Relaxed structures: NiGe

Films of NiGe with (010) faces were cut to different thicknesses. Each has the bulk's composition, and bare surfaces. The in-plane lattice was held at the bulk's, and all atoms relaxed.

The (010) surface of NiGe (Pnma), 3.4 Å film, relaxed in PBEsol (VASP):
8
Lattice="5.7363 0 0 0 5.3207 0 0 0 14.7194" pbc="T T F"
Ge 2.868 1.33 6.049
Ge 0 3.991 6.049
Ni 1.434 0 7.36
Ni 4.302 0 7.36
Ni 1.434 2.66 7.36
Ni 4.302 2.66 7.36
Ge 0 1.33 8.67
Ge 2.868 3.99 8.67

The (010) surface of NiGe (Pnma), 5.2 Å film, relaxed in PBEsol (VASP):
12
Lattice="5.7363 0 0 0 5.3207 0 0 0 16.4389" pbc="T T F"
Ge 2.457 0.98 6.556
Ge 0.411 3.64 6.556
Ni 4.634 0.068 6.656
Ni 3.97 2.729 6.656
Ge 5.278 1.653 8.219
Ni 1.769 2.614 8.219
Ge 3.326 4.313 8.219
Ni 1.1 5.274 8.219
Ni 4.634 0.068 9.783
Ni 3.97 2.729 9.783
Ge 2.457 0.98 9.883
Ge 0.411 3.64 9.883

The (010) surface of NiGe (Pnma), 6.9 Å film, relaxed in PBEsol (VASP):
16
Lattice="5.7363 0 0 0 5.3207 0 0 0 18.1583" pbc="T T F"
Ge 2.455 0.932 6.489
Ge 0.413 3.592 6.489
Ni 4.637 0.046 6.673
Ni 3.968 2.707 6.673
Ni 1.767 2.604 8.152
Ni 1.101 5.264 8.152
Ge 5.243 1.633 8.268
Ge 3.362 4.293 8.268
Ge 2.375 1.028 9.89
Ge 0.494 3.688 9.89
Ni 4.635 0.057 10.007
Ni 3.969 2.717 10.007
Ni 1.768 2.614 11.485
Ni 1.1 5.274 11.485
Ge 5.323 1.728 11.669
Ge 3.281 4.389 11.669
